Crystal record: In4AlN2Sb3 (R3m)

This crystal was built from In4AlAs2Sb3 (R3m; itself made from InSb by substitution) by replacing As by N.

Method
Structure relaxed by PBE in a DFT program. Relaxed separately: the machine-learned potential PET-MAD-S 1.6 and r2SCAN.

Computing times, on virtual CPUs of a shared Intel Xeon (Granite Rapids) server
Method | k-points | One run
PBE | 8×8×8 | 3.9 min on 1 CPU
r2SCAN | 8×8×8 | 2.5 min on 2 CPUs
HSE06+D3(BJ) | 5×5×5 | 5.5 min on 4 CPUs
PET-MAD-S 1.6 | n/a | under 1 s on 1 CPU
One run is the wall time to compute the 10-atom cell from scratch, at fixed geometry with those k-points, plus any analysis of its bands, orbitals and charges, which differs between methods.

The density of states is a broadened average over interpolated bands, and can be 20% or more from the value at the Fermi level itself.

Structure
The crystal is trigonal (R3m). Its primitive cell in extended XYZ format, in Å:
10
Lattice="-4.1298 0 0 2.0649 -3.5765 0 2.0649 1.1922 17.7751" pbc="T T T"
Al 0 0 0.014
N 2.065 -1.192 11.514
N 0 -2.384 4.474
In 2.065 -1.192 13.673
In 0 0 11.018
In 0 -2.384 6.634
In -2.065 -1.192 3.968
Sb 0 -2.384 15.105
Sb 0 0 8.089
Sb -2.065 -1.192 1.055

Stability
At 0 K, PBE finds no imaginary vibration at the zone centre. In PBE it is unstable against its elements.

Properties
Property | PBE | PET-MAD-S 1.6 | r2SCAN
Formation energy (eV/atom) | 0.266 | 0.141 | 0.159
Volume per atom (Å³) | 26.25 | 25.21 | 25.42
Bulk modulus (GPa) | n/a | 59 | n/a
Density of states at E_F (states/eV per atom) | 0.22 | n/a | 0.16
Highest phonon at Γ (cm⁻¹) | 479 | 523 | n/a

It has no band gap in PBE. With 11×11×11 k-points in place of 8×8×8, PBE gives a density of states at E_F of 0.26 states/eV per atom.